Relaxed structures: SnS

A uniaxial stress strained SnS along [001]. Positive strain is tensile. The atoms and the rest of the lattice relaxed, so that the only stress is the imposed one.

SnS (Imm2), relaxed in rev-vdW-DF2 (VASP):
{"group": "Imm2", "cell": {"a": 4.114, "b": 5.811, "c": 4.114}, "sites": [["S", "2b", 0, 0.5, 0.8896], ["Sn", "2a", 0, 0, 0.8867]]}

SnS (Imm2), relaxed in vdW-DF3-opt1 (Quantum ESPRESSO):
{"group": "Imm2", "cell": {"a": 4.094, "b": 5.784, "c": 4.094}, "sites": [["S", "2b", 0, 0.5, 0.8893], ["Sn", "2a", 0, 0, 0.887]]}

SnS (Imm2), relaxed in optB88-vdW (SIESTA):
{"group": "Imm2", "cell": {"a": 4.177, "b": 5.898, "c": 4.173}, "sites": [["S", "2b", 0, 0.5, 0.8892], ["Sn", "2a", 0, 0, 0.8871]]}

SnS (Imm2), -2% uniaxial strain along [001], relaxed in rev-vdW-DF2 (VASP):
{"group": "Pmn2_1", "cell": {"a": 4.164, "b": 5.815, "c": 4.032}, "sites": [["S", "2a", 0, 0.7501, 0.888], ["Sn", "2a", 0, 0.25, 0.8883]]}

SnS (Imm2), -2% uniaxial strain along [001], relaxed in vdW-DF3-opt1 (Quantum ESPRESSO):
{"group": "Pmn2_1", "cell": {"a": 4.145, "b": 5.787, "c": 4.013}, "sites": [["S", "2a", 0, 0.7501, 0.888], ["Sn", "2a", 0, 0.25, 0.8883]]}

SnS (Imm2), -2% uniaxial strain along [001], relaxed in optB88-vdW (SIESTA):
{"group": "Pmn2_1", "cell": {"a": 4.223, "b": 5.906, "c": 4.094}, "sites": [["S", "2a", 0, 0.7499, 0.888], ["Sn", "2a", 0, 0.2501, 0.8883]]}

SnS (Imm2), -1% uniaxial strain along [001], relaxed in rev-vdW-DF2 (VASP):
{"group": "Pmn2_1", "cell": {"a": 4.138, "b": 5.813, "c": 4.074}, "sites": [["S", "2a", 0, 0.7502, 0.8884], ["Sn", "2a", 0, 0.2499, 0.8879]]}

SnS (Imm2), -1% uniaxial strain along [001], relaxed in vdW-DF3-opt1 (Quantum ESPRESSO):
{"group": "Pmn2_1", "cell": {"a": 4.12, "b": 5.787, "c": 4.054}, "sites": [["S", "2a", 0, 0.7501, 0.8884], ["Sn", "2a", 0, 0.2499, 0.8879]]}

SnS (Imm2), -1% uniaxial strain along [001], relaxed in optB88-vdW (SIESTA):
{"group": "Pmn2_1", "cell": {"a": 4.198, "b": 5.902, "c": 4.136}, "sites": [["S", "2a", 0, 0.75, 0.8884], ["Sn", "2a", 0, 0.2499, 0.8879]]}

SnS (Imm2), +1% uniaxial strain along [001], relaxed in rev-vdW-DF2 (VASP):
{"group": "Pmn2_1", "cell": {"a": 4.091, "b": 5.809, "c": 4.156}, "sites": [["S", "2a", 0, 0.7502, 0.8923], ["Sn", "2a", 0, 0.2499, 0.884]]}

SnS (Imm2), +1% uniaxial strain along [001], relaxed in vdW-DF3-opt1 (Quantum ESPRESSO):
{"group": "Pmn2_1", "cell": {"a": 4.071, "b": 5.782, "c": 4.136}, "sites": [["S", "2a", 0, 0.7501, 0.8923], ["Sn", "2a", 0, 0.2499, 0.884]]}

SnS (Imm2), +1% uniaxial strain along [001], relaxed in optB88-vdW (SIESTA):
{"group": "Pmn2_1", "cell": {"a": 4.151, "b": 5.895, "c": 4.22}, "sites": [["S", "2a", 0, 0.7503, 0.8923], ["Sn", "2a", 0, 0.2499, 0.884]]}
